Relaxed structures: Fe13Ge3

In Fe13Ge3, one Fe atom in 26 (site 1 of 4) was replaced by Be or Sc. All runs used one cell of 32 atoms, in which the atoms and the lattice relaxed.

Be substituting for Fe (site 1 of 4) in Fe13Ge3 (Pm-3m), 1 in 26, spin-polarized, relaxed in r2SCAN (VASP):
{"group": "Fm-3m", "cell": {"a": 11.493}, "sites": [["Be", "4a", 0, 0, 0], ["Fe", "4b", 0, 0, 0.5], ["Fe", "8c", 0.25, 0.25, 0.25], ["Fe", "24d", 0, 0.25, 0.25], ["Fe", "32f", 0.1218, 0.1218, 0.1218], ["Fe", "32f", 0.1283, 0.1283, 0.3717], ["Ge", "24e", 0, 0, 0.2575]]}

Be substituting for Fe (site 1 of 4) in Fe13Ge3 (Pm-3m), 1 in 26, spin-polarized, relaxed in PBEsol (VASP):
{"group": "Fm-3m", "cell": {"a": 11.237}, "sites": [["Be", "4a", 0, 0, 0], ["Fe", "4b", 0, 0, 0.5], ["Fe", "8c", 0.25, 0.25, 0.25], ["Fe", "24d", 0, 0.25, 0.25], ["Fe", "32f", 0.1237, 0.1237, 0.1237], ["Fe", "32f", 0.1264, 0.1264, 0.3736], ["Ge", "24e", 0, 0, 0.2524]]}

Sc substituting for Fe (site 1 of 4) in Fe13Ge3 (Pm-3m), 1 in 26, spin-polarized, relaxed in r2SCAN (VASP):
{"group": "Fm-3m", "cell": {"a": 11.626}, "sites": [["Fe", "4b", 0, 0, 0.5], ["Fe", "8c", 0.25, 0.25, 0.25], ["Fe", "24d", 0, 0.25, 0.25], ["Fe", "32f", 0.1266, 0.1266, 0.3734], ["Fe", "32f", 0.1322, 0.1322, 0.1322], ["Ge", "24e", 0, 0, 0.2483], ["Sc", "4a", 0, 0, 0]]}

Sc substituting for Fe (site 1 of 4) in Fe13Ge3 (Pm-3m), 1 in 26, spin-polarized, relaxed in PBEsol (VASP):
{"group": "Fm-3m", "cell": {"a": 11.314}, "sites": [["Fe", "4b", 0, 0, 0.5], ["Fe", "8c", 0.25, 0.25, 0.25], ["Fe", "24d", 0, 0.25, 0.25], ["Fe", "32f", 0.1259, 0.1259, 0.3741], ["Fe", "32f", 0.13, 0.13, 0.13], ["Ge", "24e", 0, 0, 0.2505], ["Sc", "4a", 0, 0, 0]]}
